Relaxed structures: Sc3HfSn2C2

One point defect at a time was put into Sc3HfSn2C2: C vacancy (next to 3 Hf and 3 Sc); Sc vacancy (site 3 of 3); Sc-on-Hf antisite. The perfect cell has 32 atoms. Its lattice was held, and the atoms relaxed.

A neutral C vacancy (next to 3 Hf and 3 Sc) in Sc3HfSn2C2 (P3m1), 32-atom cell, relaxed in r2SCAN:
{"group": "P3m1", "cell": {"a": 6.726, "c": 14.679}, "sites": [["C", "1a", 0, 0, 0.4192], ["C", "3d", 0.0014, 0.5007, 0.9142], ["C", "3d", 0.5001, 0.0002, 0.4189], ["Hf", "1b", "1/3", "2/3", 0.8343], ["Hf", "3d", 0.3463, 0.1731, 0.8326], ["Sc", "1b", "1/3", "2/3", 0.5002], ["Sc", "1c", "2/3", "1/3", 0.0003], ["Sc", "1c", "2/3", "1/3", 0.3363], ["Sc", "3d", 0.1664, 0.3328, 0.3362], ["Sc", "3d", 0.1725, 0.345, 0.0012], ["Sc", "3d", 0.3332, 0.1666, 0.5007], ["Sn", "1b", "1/3", "2/3", 0.1678], ["Sn", "1c", "2/3", "1/3", 0.669], ["Sn", "3d", 0.1668, 0.3335, 0.6702], ["Sn", "3d", 0.3313, 0.1656, 0.1666]]}

A neutral C vacancy (next to 3 Hf and 3 Sc) in Sc3HfSn2C2 (P3m1), 32-atom cell, relaxed in PBEsol:
{"group": "P3m1", "cell": {"a": 6.654, "c": 14.621}, "sites": [["C", "1a", 0, 0, 0.4191], ["C", "3d", 0.0012, 0.5006, 0.9146], ["C", "3d", 0.5001, 0.0001, 0.4189], ["Hf", "1b", "1/3", "2/3", 0.8341], ["Hf", "3d", 0.345, 0.1725, 0.8328], ["Sc", "1b", "1/3", "2/3", 0.5001], ["Sc", "1c", "2/3", "1/3", 0.0002], ["Sc", "1c", "2/3", "1/3", 0.3366], ["Sc", "3d", 0.1664, 0.3329, 0.3365], ["Sc", "3d", 0.1721, 0.3442, 0.0008], ["Sc", "3d", 0.3332, 0.1666, 0.5006], ["Sn", "1b", "1/3", "2/3", 0.1677], ["Sn", "1c", "2/3", "1/3", 0.6689], ["Sn", "3d", 0.1667, 0.3334, 0.6699], ["Sn", "3d", 0.3317, 0.1659, 0.1666]]}

A neutral Sc vacancy (site 3 of 3) in Sc3HfSn2C2 (P3m1), 32-atom cell, relaxed in r2SCAN:
{"group": "P3m1", "cell": {"a": 6.726, "c": 14.679}, "sites": [["C", "1c", "2/3", "1/3", 0.4224], ["C", "1c", "2/3", "1/3", 0.9136], ["C", "3d", 0.1667, 0.3335, 0.9132], ["C", "3d", 0.177, 0.354, 0.4131], ["Hf", "1a", 0, 0, 0.8349], ["Hf", "3d", 0.5005, 0.0009, 0.8349], ["Sc", "1b", "1/3", "2/3", 0.001], ["Sc", "1b", "1/3", "2/3", 0.3314], ["Sc", "3d", 0.0067, 0.5034, 0.4991], ["Sc", "3d", 0.3219, 0.161, 0.345], ["Sc", "3d", 0.3339, 0.1669, 0.0002], ["Sn", "1a", 0, 0, 0.1681], ["Sn", "1b", "1/3", "2/3", 0.671], ["Sn", "3d", 0.3267, 0.1634, 0.6673], ["Sn", "3d", 0.5044, 0.0088, 0.1671]]}

A neutral Sc vacancy (site 3 of 3) in Sc3HfSn2C2 (P3m1), 32-atom cell, relaxed in PBEsol:
{"group": "P3m1", "cell": {"a": 6.654, "c": 14.621}, "sites": [["C", "1c", "2/3", "1/3", 0.422], ["C", "1c", "2/3", "1/3", 0.9143], ["C", "3d", 0.1667, 0.3334, 0.9137], ["C", "3d", 0.1767, 0.3535, 0.4134], ["Hf", "1a", 0, 0, 0.8349], ["Hf", "3d", 0.5005, 0.0009, 0.8348], ["Sc", "1b", "1/3", "2/3", 0.0007], ["Sc", "1b", "1/3", "2/3", 0.3315], ["Sc", "3d", 0.0061, 0.503, 0.4995], ["Sc", "3d", 0.3233, 0.1616, 0.3438], ["Sc", "3d", 0.3337, 0.1669, 0.0002], ["Sn", "1a", 0, 0, 0.1682], ["Sn", "1b", "1/3", "2/3", 0.6708], ["Sn", "3d", 0.3277, 0.1638, 0.6669], ["Sn", "3d", 0.5033, 0.0067, 0.1673]]}

A neutral Sc-on-Hf antisite in Sc3HfSn2C2 (P3m1), 32-atom cell, relaxed in r2SCAN:
{"group": "P3m1", "cell": {"a": 6.726, "c": 14.679}, "sites": [["C", "1c", "2/3", "1/3", 0.4186], ["C", "1c", "2/3", "1/3", 0.9126], ["C", "3d", 0.1666, 0.3333, 0.419], ["C", "3d", 0.1693, 0.3386, 0.9139], ["Hf", "3d", 0.0022, 0.5011, 0.8352], ["Sc", "1a", 0, 0, 0.5013], ["Sc", "1a", 0, 0, 0.8326], ["Sc", "1b", "1/3", "2/3", 0.0018], ["Sc", "1b", "1/3", "2/3", 0.3362], ["Sc", "3d", 0.331, 0.1655, 0.9991], ["Sc", "3d", 0.3333, 0.1666, 0.3364], ["Sc", "3d", 0.5001, 0.0002, 0.5008], ["Sn", "1a", 0, 0, 0.1669], ["Sn", "1b", "1/3", "2/3", 0.6701], ["Sn", "3d", 0.3378, 0.1689, 0.6693], ["Sn", "3d", 0.5011, 0.0021, 0.1672]]}

A neutral Sc-on-Hf antisite in Sc3HfSn2C2 (P3m1), 32-atom cell, relaxed in PBEsol:
{"group": "P3m1", "cell": {"a": 6.654, "c": 14.621}, "sites": [["C", "1c", "2/3", "1/3", 0.4186], ["C", "1c", "2/3", "1/3", 0.9132], ["C", "3d", 0.1666, 0.3333, 0.4189], ["C", "3d", 0.169, 0.3379, 0.9143], ["Hf", "3d", 0.0019, 0.501, 0.8351], ["Sc", "1a", 0, 0, 0.501], ["Sc", "1a", 0, 0, 0.833], ["Sc", "1b", "1/3", "2/3", 0.0014], ["Sc", "1b", "1/3", "2/3", 0.3365], ["Sc", "3d", 0.3313, 0.1656, 0.999], ["Sc", "3d", 0.3333, 0.1667, 0.3365], ["Sc", "3d", 0.5001, 0.0002, 0.5006], ["Sn", "1a", 0, 0, 0.1669], ["Sn", "1b", "1/3", "2/3", 0.6697], ["Sn", "3d", 0.3363, 0.1682, 0.6691], ["Sn", "3d", 0.5007, 0.0015, 0.1672]]}
